Computed properties of CuBiSe2 (R3m)

CuBiSe2 was modelled from CuPSe2 (R3m; itself made from CuAsSe2 by substitution) by replacing P by Bi.

Quantum ESPRESSO relaxed the cell in PBE, with GBRV 1.5 ultrasoft PBE pseudopotentials, cutoffs of 45 Ry for the orbitals and 360 Ry for the density, and Gaussian smearing of 0.1 eV. A copy was also relaxed with the machine-learned potential SevenNet-0.

Computing times, on virtual CPUs of a shared server
Method | k-points | One run
PBE (Quantum ESPRESSO) | 9×9×9 | 2.2 min on 4 CPUs
TPSS (VASP) | 9×9×9 | not given
SevenNet-0 | n/a | under 1 s on 1 CPU
One run is the wall time to compute the 4-atom cell from scratch, at fixed geometry with those k-points, plus any analysis of its bands, orbitals and charges, which differs between methods.

The cell's proportions changed by 27% as it relaxed. A machine-learned potential finds that this structure, once disturbed, distorts and gains at least 142 meV per atom. The density of states is a broadened average over interpolated bands, and can be 20% or more from the value at the Fermi level itself. The Fermi velocity is from interpolated bands, which at times puts it 10 to 20% too low.

The crystal is trigonal (R3m). Its primitive cell in POSCAR format:
CuBiSe2
1.0
2.104 3.6442 0
-2.104 3.6442 0
0 -2.4295 7.2102
Bi Cu Se
1 1 2
Direct
0.0127 0.0127 0.038
0.4876 0.4876 0.4628
0.1443 0.1443 0.433
0.6064 0.6064 0.8192

Formation energy (eV/atom): PBE gives −0.108, SevenNet-0 gives −0.176
Volume per atom (Å³): PBE gives 27.64, SevenNet-0 gives 27.99
Density of states at E_F (states/eV per atom): PBE gives 0.36
Mean Fermi velocity (10⁵ m/s): PBE gives 3.3

It has no band gap in PBE, and the states at the Fermi level are mainly Se p and Cu d.

At 0 K, SevenNet-0 finds almost no stiffness against one strain.